Relaxed structures: Tb2PtAl6Si4

In Tb2PtAl6Si4, one Pt atom in 4 was replaced by Pd or Au. All runs used one cell of 52 atoms, in which the atoms and the lattice relaxed.

Tb2PtAl6Si4 (R-3m), spin-polarized, relaxed in PBEsol:
{"group": "R-3m", "cell": {"a": 4.129, "c": 50.383}, "sites": [["Al", "6c", 0, 0, 0.0504], ["Al", "6c", 0, 0, 0.1851], ["Al", "6c", 0, 0, 0.3174], ["Pt", "3a", 0, 0, 0], ["Si", "6c", 0, 0, 0.1345], ["Si", "6c", 0, 0, 0.2654], ["Tb", "6c", 0, 0, 0.434]]}

Au substituting for Pt in Tb2PtAl6Si4 (R-3m), 1 in 4, spin-polarized, relaxed in PBEsol:
{"group": "R-3m", "cell": {"a": 8.275, "c": 50.327}, "sites": [["Al", "6c", 0, 0, 0.0517], ["Al", "6c", 0, 0, 0.1852], ["Al", "6c", 0, 0, 0.3171], ["Al", "18h", 0, 0.5, 0.1851], ["Al", "18h", 0.0011, 0.5005, 0.9494], ["Al", "18h", 0.0062, 0.5031, 0.3171], ["Au", "3a", 0, 0, 0], ["Pt", "9e", 0, 0.5, 0], ["Si", "6c", 0, 0, 0.1345], ["Si", "6c", 0, 0, 0.2653], ["Si", "18h", 0.0001, 0.5, 0.1345], ["Si", "18h", 0.0003, 0.5002, 0.2654], ["Tb", "6c", 0, 0, 0.4341], ["Tb", "18h", 0.0001, 0.5, 0.4341]]}
